Orthorhombic Pb4S2SeTe from first principles

The starting structure is that of Pb2STe (P4/mmm), with 1/2 of the Te replaced by Se in one ordered arrangement.

How was it computed?
PBEsol: plane-wave DFT (VASP), gave the structure
r2SCAN0: hybrid DFT (VASP), at the PBEsol geometry
PET-OMat-S: machine-learned potential, relaxed for itself

Computing times, on virtual CPUs of a shared server
Method | k-points | One run
PBEsol (VASP) | 4×4×6 | 2.4 min on 1 CPU
TPSS (VASP) | 4×4×6 | 4.3 min on 1 CPU
r2SCAN0 (VASP) | 2×2×4 | 5.7 min on 1 CPU
PET-OMat-S | n/a | under 1 s on 1 CPU
One run is the wall time to compute the 8-atom cell from scratch, at fixed geometry with those k-points, plus any analysis of its bands, orbitals and charges, which differs between methods.

A machine-learned potential finds that this structure, once disturbed, distorts and gains at least 11 meV per atom. Spin-orbit coupling is left out of the properties listed below, though the crystal holds Pb and Te. The formation energy's elemental references include the S8 molecule.

Where are the atoms?
Orthorhombic, Cmmm (No. 65), with a = 8.629 Å, b = 12.209 Å, c = 4.311 Å
S 4e (1/4, 1/4, 0)
Se 2c (0, 1/2, 1/2)
Te 2d (0, 0, 1/2)
Pb 4g (0.261, 0, 0), 4j (0, 0.2550, 1/2)

What does the calculation predict?
Band gap (eV): PBEsol gives 0.00, r2SCAN0 gives 1.28
Formation energy (eV/atom): PBEsol gives −0.458, PET-OMat-S gives −0.479
Volume per atom (Å³): PBEsol gives 28.39, PET-OMat-S gives 30.02
Bulk modulus (GPa): PET-OMat-S gives 47
Shear modulus (GPa): PET-OMat-S gives 22
Debye temperature from elasticity (K): PET-OMat-S gives 184
Highest TO phonon at Γ (cm⁻¹): PET-OMat-S gives 184

It has no band gap in PBEsol.

What is known of its stability?
The polar vibrations of monochalcogenides of Ge, Sn or Pb are sensitive to the pseudopotential, the basis and, with a narrow gap or none, the k-mesh. Under one functional, two programs can differ on them by tens of cm⁻¹, and even on whether the cell is stable, so a difference between methods needn't come from the functional. At 0 K, local-orbital PBE in the program CP2K finds it unstable, with imaginary vibration at the zone centre (down to 60i cm⁻¹).